Relaxed structures: Sn3SiO8

Hydrostatic pressure was applied to Sn3SiO8. The atoms and the lattice relaxed at each pressure.

Sn3SiO8 (Cmmm), relaxed in PBE (GPAW):
{"group": "Cmmm", "cell": {"a": 6.595, "b": 6.614, "c": 6.214}, "sites": [["O", "4g", 0.1919, 0, 0], ["O", "4h", 0.2169, 0, 0.5], ["O", "8n", 0, 0.3168, 0.277], ["Si", "2c", 0, 0.5, 0.5], ["Sn", "2b", 0, 0.5, 0], ["Sn", "4k", 0, 0, 0.2606]]}

Sn3SiO8 (Cmmm), relaxed in LDA (SIESTA):
{"group": "Cmmm", "cell": {"a": 6.495, "b": 6.51, "c": 6.214}, "sites": [["O", "4g", 0.1912, 0, 0], ["O", "4h", 0.2196, 0, 0.5], ["O", "8n", 0, 0.3172, 0.2788], ["Si", "2c", 0, 0.5, 0.5], ["Sn", "2b", 0, 0.5, 0], ["Sn", "4k", 0, 0, 0.2618]]}

Sn3SiO8 (Cmmm), at 5 GPa, relaxed in PBE (GPAW):
{"group": "Cmmm", "cell": {"a": 6.531, "b": 6.546, "c": 6.186}, "sites": [["O", "4g", 0.1922, 0, 0], ["O", "4h", 0.218, 0, 0.5], ["O", "8n", 0, 0.3161, 0.2769], ["Si", "2c", 0, 0.5, 0.5], ["Sn", "2b", 0, 0.5, 0], ["Sn", "4k", 0, 0, 0.2607]]}

Sn3SiO8 (Cmmm), at 5 GPa, relaxed in LDA (SIESTA):
{"group": "Cmmm", "cell": {"a": 6.438, "b": 6.45, "c": 6.188}, "sites": [["O", "4g", 0.1913, 0, 0], ["O", "4h", 0.2204, 0, 0.5], ["O", "8n", 0, 0.3167, 0.2787], ["Si", "2c", 0, 0.5, 0.5], ["Sn", "2b", 0, 0.5, 0], ["Sn", "4k", 0, 0, 0.2619]]}

Sn3SiO8 (Cmmm), at 10 GPa, relaxed in PBE (GPAW):
{"group": "Cmmm", "cell": {"a": 6.476, "b": 6.487, "c": 6.16}, "sites": [["O", "4g", 0.1923, 0, 0], ["O", "4h", 0.2188, 0, 0.5], ["O", "8n", 0, 0.3156, 0.2768], ["Si", "2c", 0, 0.5, 0.5], ["Sn", "2b", 0, 0.5, 0], ["Sn", "4k", 0, 0, 0.2609]]}

Sn3SiO8 (Cmmm), at 10 GPa, relaxed in LDA (SIESTA):
{"group": "Cmmm", "cell": {"a": 6.388, "b": 6.397, "c": 6.163}, "sites": [["O", "4g", 0.1913, 0, 0], ["O", "4h", 0.2209, 0, 0.5], ["O", "8n", 0, 0.3164, 0.2786], ["Si", "2c", 0, 0.5, 0.5], ["Sn", "2b", 0, 0.5, 0], ["Sn", "4k", 0, 0, 0.2621]]}

Sn3SiO8 (Cmmm), at 15 GPa, relaxed in PBE (GPAW):
{"group": "Cmmm", "cell": {"a": 6.427, "b": 6.435, "c": 6.134}, "sites": [["O", "4g", 0.1924, 0, 0], ["O", "4h", 0.2194, 0, 0.5], ["O", "8n", 0, 0.3153, 0.2767], ["Si", "2c", 0, 0.5, 0.5], ["Sn", "2b", 0, 0.5, 0], ["Sn", "4k", 0, 0, 0.261]]}

Sn3SiO8 (Cmmm), at 15 GPa, relaxed in LDA (SIESTA):
{"group": "Cmmm", "cell": {"a": 6.344, "b": 6.349, "c": 6.14}, "sites": [["O", "4g", 0.1914, 0, 0], ["O", "4h", 0.2214, 0, 0.5], ["O", "8n", 0, 0.3162, 0.2786], ["Si", "2c", 0, 0.5, 0.5], ["Sn", "2b", 0, 0.5, 0], ["Sn", "4k", 0, 0, 0.2622]]}

Sn3SiO8 (Cmmm), at 20 GPa, relaxed in PBE (GPAW):
{"group": "Cmmm", "cell": {"a": 6.384, "b": 6.389, "c": 6.11}, "sites": [["O", "4g", 0.1924, 0, 0], ["O", "4h", 0.2199, 0, 0.5], ["O", "8n", 0, 0.315, 0.2767], ["Si", "2c", 0, 0.5, 0.5], ["Sn", "2b", 0, 0.5, 0], ["Sn", "4k", 0, 0, 0.2611]]}

Sn3SiO8 (Cmmm), at 20 GPa, relaxed in r2SCAN (VASP):
{"group": "Cmmm", "cell": {"a": 6.341, "b": 6.343, "c": 6.069}, "sites": [["O", "4g", 0.1926, 0, 0], ["O", "4h", 0.2214, 0, 0.5], ["O", "8n", 0, 0.3151, 0.2777], ["Si", "2c", 0, 0.5, 0.5], ["Sn", "2b", 0, 0.5, 0], ["Sn", "4k", 0, 0, 0.2616]]}

Sn3SiO8 (Cmmm), at 20 GPa, relaxed in LDA (SIESTA):
{"group": "Cmmm", "cell": {"a": 6.303, "b": 6.306, "c": 6.117}, "sites": [["O", "4g", 0.1914, 0, 0], ["O", "4h", 0.2217, 0, 0.5], ["O", "8n", 0, 0.316, 0.2786], ["Si", "2c", 0, 0.5, 0.5], ["Sn", "2b", 0, 0.5, 0], ["Sn", "4k", 0, 0, 0.2623]]}
